Relaxed structures: Sr2Ga3

Films of Sr2Ga3 with (100) faces were cut to different thicknesses. Each has the bulk's composition, and bare surfaces. The in-plane lattice was held at the bulk's, and all atoms relaxed.

The (100) surface of Sr2Ga3 (Fdd2), 7.8 Å film, relaxed in r2SCAN:
15
Lattice="6.3373 0 0 -3.1687 7.8342 0 0 0 19.8492" pbc="T T F"
Sr 4.709 0.943 6.501
Ga 1.405 1.747 7.003
Ga 0.161 3.735 7.722
Sr -1.469 6.609 7.767
Ga 1.671 5.967 8.248
Sr 3.313 3.262 9.003
Ga -0.031 1.317 9.37
Ga 4.007 0 9.925
Ga 3.138 6.517 10.48
Sr 0.144 4.572 10.846
Ga 4.839 1.868 11.601
Sr 1.7 1.225 12.082
Ga 3.33 4.099 12.128
Ga -1.764 6.088 12.846
Sr 1.54 6.891 13.348

The (100) surface of Sr2Ga3 (Fdd2), 7.8 Å film, relaxed in PBEsol:
15
Lattice="6.2611 0 0 -3.1305 7.7689 0 0 0 19.8492" pbc="T T F"
Sr 4.66 0.961 6.538
Ga 1.426 1.71 7.032
Ga 0.149 3.695 7.733
Sr -1.459 6.525 7.748
Ga 1.647 5.932 8.262
Sr 3.269 3.244 9.031
Ga -0.007 1.282 9.37
Ga 3.871 0 9.925
Ga 3.123 6.487 10.479
Sr 0.139 4.525 10.818
Ga 4.777 1.837 11.587
Sr 1.672 1.244 12.101
Ga 3.279 4.074 12.117
Ga -1.705 6.059 12.817
Sr 1.53 6.808 13.311

The (100) surface of Sr2Ga3 (Fdd2), 10.4 Å film, relaxed in r2SCAN:
20
Lattice="6.3373 0 0 -3.1687 7.8342 0 0 0 22.4414" pbc="T T F"
Sr 4.683 0.817 6.268
Ga 1.513 1.899 6.825
Ga 0.308 3.917 7.829
Sr -1.535 6.778 7.887
Ga 1.666 5.989 8.081
Ga -0.112 1.685 8.833
Sr 3.353 3.189 9.085
Ga 4.455 0.163 10
Ga 3.034 6.005 10.444
Sr -0.099 4.812 10.914
Sr 1.485 0.895 11.528
Ga 4.619 2.088 11.997
Ga 2.871 4.08 12.442
Sr 1.769 7.106 13.357
Ga -1.696 5.602 13.609
Ga 3.251 2.072 14.361
Ga 1.892 0 14.613
Sr 0.049 2.86 14.555
Ga -0.072 5.817 15.616
Sr 3.099 4.734 16.173

The (100) surface of Sr2Ga3 (Fdd2), 10.4 Å film, relaxed in PBEsol:
20
Lattice="6.2611 0 0 -3.1305 7.7689 0 0 0 22.4414" pbc="T T F"
Sr 4.645 0.841 6.322
Ga 1.505 1.882 6.852
Ga 0.258 3.889 7.812
Sr -1.495 6.728 7.928
Ga 1.666 5.948 8.125
Ga -0.109 1.652 8.91
Sr 3.292 3.163 9.102
Ga 4.351 0.134 10.022
Ga 3.026 5.962 10.497
Sr -0.08 4.762 10.888
Sr 1.485 0.878 11.554
Ga 4.591 2.077 11.945
Ga 2.786 4.018 12.42
Sr 1.727 7.047 13.339
Ga -1.675 5.536 13.531
Ga 3.231 2.064 14.316
Sr 0.07 2.843 14.514
Ga 1.823 0.005 14.629
Ga -0.06 5.766 15.589
Sr 3.08 4.726 16.12

The (100) surface of Sr2Ga3 (Fdd2), 13.0 Å film, relaxed in r2SCAN:
25
Lattice="6.3373 0 0 -3.1687 7.8342 0 0 0 25.0336" pbc="T T F"
Sr 4.671 0.799 6.393
Ga 1.396 1.822 6.816
Ga 0.219 3.849 7.704
Sr -1.596 6.73 7.9
Ga 1.648 5.893 8.108
Sr 3.261 3.159 9.018
Ga -0.117 1.7 9.078
Ga 1.291 7.812 9.916
Ga 3.116 5.914 10.55
Sr -0.03 4.757 10.809
Ga 4.878 1.951 11.602
Sr 1.67 0.771 11.658
Ga 3.144 3.917 12.517
Ga -1.459 5.883 13.432
Sr 1.67 7.063 13.375
Sr -0.03 3.077 14.225
Ga 3.116 1.92 14.484
Ga 1.291 0.023 15.117
Sr 3.261 4.675 16.015
Ga -0.117 6.134 15.956
Ga 1.648 1.941 16.926
Sr 4.741 1.104 17.134
Ga 0.219 3.985 17.329
Ga 1.396 6.012 18.218
Sr -1.666 7.035 18.64

The (100) surface of Sr2Ga3 (Fdd2), 13.0 Å film, relaxed in PBEsol:
25
Lattice="6.2611 0 0 -3.1305 7.7689 0 0 0 25.0336" pbc="T T F"
Sr 4.63 0.819 6.453
Ga 1.412 1.797 6.864
Ga 0.182 3.808 7.732
Sr -1.541 6.657 7.932
Ga 1.65 5.841 8.149
Ga -0.096 1.625 9.118
Sr 3.226 3.13 9.065
Ga 1.21 7.745 9.941
Ga 3.101 5.896 10.578
Sr -0.014 4.693 10.819
Ga 4.785 1.937 11.647
Sr 1.635 0.786 11.68
Ga 3.07 3.884 12.517
Ga -1.476 5.832 13.387
Sr 1.635 6.983 13.354
Sr -0.014 3.075 14.215
Ga 3.101 1.873 14.456
Ga 1.21 0.024 15.093
Ga -0.096 6.144 15.916
Sr 3.226 4.639 15.969
Ga 1.65 1.928 16.884
Sr 4.72 1.111 17.102
Ga 0.182 3.96 17.302
Ga 1.412 5.972 18.17
Sr -1.631 6.95 18.581

The (100) surface of Sr2Ga3 (Fdd2), 15.6 Å film, relaxed in r2SCAN:
30
Lattice="6.3373 0 0 -3.1687 7.8342 0 0 0 27.6259" pbc="T T F"
Sr 4.681 0.867 6.314
Ga 1.47 1.893 6.764
Ga 0.211 3.871 7.693
Sr -1.591 6.756 7.798
Ga 1.629 5.933 8.022
Ga -0.143 1.728 8.953
Sr 3.265 3.142 9.036
Ga 4.433 0.075 9.898
Ga 3.055 5.968 10.401
Sr -0.105 4.805 10.783
Sr 1.582 0.749 11.574
Ga 4.768 2.02 11.755
Ga 3.117 4.071 12.4
Sr 1.726 7.024 13.327
Ga -1.407 5.938 13.52
Ga 3.346 2.021 14.106
Sr 0.142 3.107 14.299
Ga 1.533 0.153 15.226
Ga 0.015 5.937 15.87
Sr 3.167 4.666 16.052
Sr 4.648 0.887 16.843
Ga 1.471 2.051 17.225
Ga -0.32 3.992 17.728
Sr -1.488 7.059 18.59
Ga 1.442 5.645 18.673
Ga 0.045 2.016 19.604
Sr 3.162 2.839 19.828
Ga 1.796 7.788 19.933
Ga 3.054 5.81 20.862
Sr -0.072 4.784 21.312

The (100) surface of Sr2Ga3 (Fdd2), 15.6 Å film, relaxed in PBEsol:
30
Lattice="6.2611 0 0 -3.1305 7.7689 0 0 0 27.6259" pbc="T T F"
Sr 4.631 0.884 6.433
Ga 1.447 1.87 6.852
Ga 0.154 3.843 7.741
Sr -1.557 6.7 7.88
Ga 1.625 5.881 8.104
Ga -0.13 1.686 9.08
Sr 3.217 3.139 9.091
Ga 4.329 0.045 9.943
Ga 3.063 5.944 10.501
Sr -0.066 4.752 10.81
Sr 1.59 0.777 11.632
Ga 4.733 2.002 11.745
Ga 3.058 4.012 12.436
Sr 1.69 6.978 13.341
Ga -1.413 5.87 13.457
Ga 3.283 1.985 14.168
Sr 0.125 3.093 14.285
Ga 1.493 0.128 15.19
Ga 0.037 5.886 15.881
Sr 3.155 4.661 15.994
Sr 4.63 0.868 16.816
Ga 1.498 2.059 17.125
Ga -0.367 3.929 17.683
Ga 1.436 5.57 18.546
Sr -1.479 7.024 18.535
Ga 0.06 1.997 19.522
Sr 3.139 2.816 19.746
Ga 1.719 7.728 19.885
Ga 3.012 5.754 20.773
Sr -0.065 4.768 21.193
